Computed properties of Ag2MnInO4 (C2/m)

This crystal was modelled from Cu2CrGaO4 (P-3m1) by replacing Ga by In, then replacing Cu by Ag, then replacing Cr by Mn.

How was it computed?
PBEsol: plane-wave DFT, gave the structure
MACE-MPA-0: machine-learned potential, relaxed for itself

Computing times, on virtual CPUs of a shared AMD EPYC server
Method | k-points | One run
PBEsol | 10×6×3 | 1.8 min on 2 CPUs
HSE06 | 10×6×3 | 1.9 min on 16 CPUs
HISS | 10×6×3 | 1.8 min on 16 CPUs
MACE-MPA-0 | n/a | under 1 s on 1 CPU
PBEsol+DMFT (w2dynamics) | 12×12×4 | not given
One run is the wall time to compute the 16-atom cell from scratch, at fixed geometry with those k-points, plus any analysis of its bands, orbitals and charges, which differs between methods. DMFT's k-points and times are for primitive cells, which can have fewer atoms, and one run covers its bands and all the iterations of its loop.

A machine-learned potential finds that this structure, once disturbed, distorts and gains at least 8 meV per atom. PBEsol often misses the gap of magnetic compounds like this one. The formation energy's elemental references include antiferromagnetic fcc Mn. The density of states is a broadened average over interpolated bands, and can be 20% or more from the value at the Fermi level itself. Bulk Ag2MnInO4 was computed with one antiparallel order, which can lower its symmetry. At its relaxed geometry under PBEsol, the parallel order ends about 45 meV per magnetic atom higher, and no other order was tried.

Where are the atoms?
The crystal is monoclinic (C2/m). Its 16-atom cell in POSCAR format:
Ag2MnInO4
1.0
3.2109 0 0
0 5.3257 0.0743
0 0.1645 12.4355
O Mn Ag In
8 2 4 2
Direct
0 0.3322 0.0927
0.5 0.1678 0.9073
0 0.3203 0.4251
0.5 0.1797 0.5749
0.5 0.8322 0.0927
0 0.6678 0.9073
0.5 0.8203 0.4251
0 0.6797 0.5749
0 0 0.5
0.5 0.5 0.5
0 0.3221 0.2591
0.5 0.1779 0.7409
0.5 0.8221 0.2591
0 0.6779 0.7409
0 0 0
0.5 0.5 0

What is known of its stability?
At 0 K, PBEsol finds it unstable, with imaginary vibration at the zone centre (down to 209i cm⁻¹).

What does the calculation predict?
Property | PBEsol | MACE-MPA-0
Formation energy (eV/atom) | −1.052 | n/a
Volume per atom (Å³) | 13.29 | 14.36
Density of states within 0.4 eV of E_F (states/eV per atom) | 0.16 | n/a

It has no band gap in PBEsol, and the states at the Fermi level are mainly Mn d and O p. Dynamical mean-field theory (PBEsol+DMFT in w2dynamics; U = 6.8 eV and J = 0.76 eV on Mn d; a static U of 8 eV on O p) describes the paramagnet at 600 K. Such results depend on U and J, and a gap is typically 0.6 eV off. The paramagnet is an insulator, whose states are 55% Mn d just below the gap and 53% just above. It has a gap of about 0.9 eV and unscreened d moments of up to 3.9 μB.